Relaxed structures: CaSnPb2

In CaSnPb2, every Pb atom was replaced by Ge, In, Tl or Bi. Each began in the structure of CaSnPb2, and the atoms and the lattice relaxed within its symmetry.

CaSnPb2 (P4/mmm), relaxed in AM05 (SIESTA):
{"group": "P4/mmm", "cell": {"a": 4.843, "c": 4.869}, "sites": [["Ca", "1a", 0, 0, 0], ["Pb", "2e", 0, 0.5, 0.5], ["Sn", "1c", 0.5, 0.5, 0]]}

CaSnGe2 (P4/mmm), unstable to distortion according to a learned potential, relaxed in PBEsol (VASP):
{"group": "P4/mmm", "cell": {"a": 4.509, "c": 4.248}, "sites": [["Ca", "1a", 0, 0, 0], ["Ge", "2e", 0, 0.5, 0.5], ["Sn", "1c", 0.5, 0.5, 0]]}

CaSnGe2 (P4/mmm), unstable to distortion according to a learned potential, relaxed in AM05 (SIESTA):
{"group": "P4/mmm", "cell": {"a": 4.537, "c": 4.277}, "sites": [["Ca", "1a", 0, 0, 0], ["Ge", "2e", 0, 0.5, 0.5], ["Sn", "1c", 0.5, 0.5, 0]]}

CaIn2Sn (P4/mmm), relaxed in PBEsol (VASP):
{"group": "P4/mmm", "cell": {"a": 4.595, "c": 4.786}, "sites": [["Ca", "1a", 0, 0, 0], ["In", "2e", 0, 0.5, 0.5], ["Sn", "1c", 0.5, 0.5, 0]]}

CaIn2Sn (P4/mmm), relaxed in AM05 (SIESTA):
{"group": "P4/mmm", "cell": {"a": 4.599, "c": 4.84}, "sites": [["Ca", "1a", 0, 0, 0], ["In", "2e", 0, 0.5, 0.5], ["Sn", "1c", 0.5, 0.5, 0]]}

CaTl2Sn (P4/mmm), relaxed in PBEsol (VASP):
{"group": "P4/mmm", "cell": {"a": 4.704, "c": 4.816}, "sites": [["Ca", "1a", 0, 0, 0], ["Sn", "1c", 0.5, 0.5, 0], ["Tl", "2e", 0, 0.5, 0.5]]}

CaTl2Sn (P4/mmm), relaxed in AM05 (SIESTA):
{"group": "P4/mmm", "cell": {"a": 4.736, "c": 4.871}, "sites": [["Ca", "1a", 0, 0, 0], ["Sn", "1c", 0.5, 0.5, 0], ["Tl", "2e", 0, 0.5, 0.5]]}

CaSnBi2 (P4/mmm), relaxed in PBEsol (VASP):
{"group": "P4/mmm", "cell": {"a": 4.987, "c": 4.586}, "sites": [["Bi", "2e", 0, 0.5, 0.5], ["Ca", "1a", 0, 0, 0], ["Sn", "1c", 0.5, 0.5, 0]]}

CaSnBi2 (P4/mmm), relaxed in AM05 (SIESTA):
{"group": "P4/mmm", "cell": {"a": 5.04, "c": 4.612}, "sites": [["Bi", "2e", 0, 0.5, 0.5], ["Ca", "1a", 0, 0, 0], ["Sn", "1c", 0.5, 0.5, 0]]}

CaIn2Sn (P4/mmm), held on the lattice of CaSnPb2, relaxed in r2SCAN (VASP):
{"group": "P4/mmm", "cell": {"a": 4.861, "c": 4.877}, "sites": [["Ca", "1a", 0, 0, 0], ["In", "2e", 0, 0.5, 0.5], ["Sn", "1c", 0.5, 0.5, 0]]}

CaIn2Sn (P4/mmm), held on the lattice of CaSnPb2, relaxed in PBEsol (VASP):
{"group": "P4/mmm", "cell": {"a": 4.806, "c": 4.816}, "sites": [["Ca", "1a", 0, 0, 0], ["In", "2e", 0, 0.5, 0.5], ["Sn", "1c", 0.5, 0.5, 0]]}

CaIn2Sn (P4/mmm), held on the lattice of CaSnPb2, relaxed in AM05 (SIESTA):
{"group": "P4/mmm", "cell": {"a": 4.843, "c": 4.869}, "sites": [["Ca", "1a", 0, 0, 0], ["In", "2e", 0, 0.5, 0.5], ["Sn", "1c", 0.5, 0.5, 0]]}
